Computed properties of Zr3Mo3Ge2Si (P-62m)

This crystal was built from Hf3Ru3Ge2Si (P-62m) by replacing Hf by Zr, then replacing Ru by Mo.

Structure relaxed by r2SCAN in our DFT code. Relaxed separately: the hybrid HSE06 (our DFT code), PBEsol (our DFT code) and the machine-learned potential MACE-MPA-0.

Computing times, on virtual CPUs of a shared Intel Xeon server
Method | k-points | One run
r2SCAN (our DFT code) | 5×5×9 | 1.8 min on 1 CPU
r2SCAN (VASP) | 5×5×9 | not given
PBEsol (our DFT code) | 5×5×9 | 56 s on 1 CPU
r2SCAN+rVV10 (our DFT code) | 5×5×9 | 2.4 min on 1 CPU
HSE06 (our DFT code) | 5×5×9 | 3.3 min on 6 CPUs
MACE-MPA-0 | n/a | under 1 s on 1 CPU
PBEsol+DMFT (w2dynamics) | 12×6×6 | not given
One run is the wall time to compute the 9-atom cell from scratch, at fixed geometry with those k-points, plus any analysis of its bands, orbitals and charges, which differs between methods. DMFT's k-points and times are for primitive cells, which can have fewer atoms, and one run covers its bands and all the iterations of its loop.

HSE06 tends to make a metal's bands too wide and its moments too large, so a GGA is often nearer to measurement. The density of states is a broadened average over interpolated bands, and can be 20% or more from the value at the Fermi level itself.

The crystal is hexagonal (P-62m). Its primitive cell in extended XYZ format, in Å:
9
Lattice="7.147 0 0 -3.5735 6.1895 0 0 0 3.4961" pbc="T T T"
Si 0 0 0
Ge 3.573 2.063 1.748
Ge 0 4.126 1.748
Mo -0.902 1.563 1.748
Mo 1.804 0 1.748
Mo 2.671 4.627 1.748
Zr -2.174 3.765 0
Zr 4.347 0 0
Zr 1.4 2.425 0

Property | Method and value
Formation energy (eV/atom) | r2SCAN gives −0.633, HSE06 gives −0.656, PBEsol gives −0.648, MACE-MPA-0 gives −0.676
Volume per atom (Å³) | r2SCAN gives 17.18, HSE06 gives 17.02, PBEsol gives 16.79, MACE-MPA-0 gives 17.23
Bulk modulus (GPa) | PBEsol gives 182, MACE-MPA-0 gives 187
Density of states at E_F (states/eV per atom) | r2SCAN gives 1.02, HSE06 gives 0.67, PBEsol gives 1.05
Shear modulus (GPa) | PBEsol gives 83, MACE-MPA-0 gives 90
Debye temperature from elasticity (K) | PBEsol gives 417, MACE-MPA-0 gives 436
Highest phonon at Γ (cm⁻¹) | PBEsol gives 410, MACE-MPA-0 gives 414

It has no band gap in r2SCAN, and the states at the Fermi level are mainly Mo d. It has none in HSE06 either. Dynamical mean-field theory (PBEsol+DMFT in w2dynamics; U = 3.2 eV and J = 0.53 eV on Mo d) describes the paramagnet at 600 K. Such results depend on U and J. The paramagnet is a Fermi liquid. It has a mass enhancement of 1.2 and no large unscreened d moment.

At 0 K, PBEsol finds no imaginary vibration at the zone centre.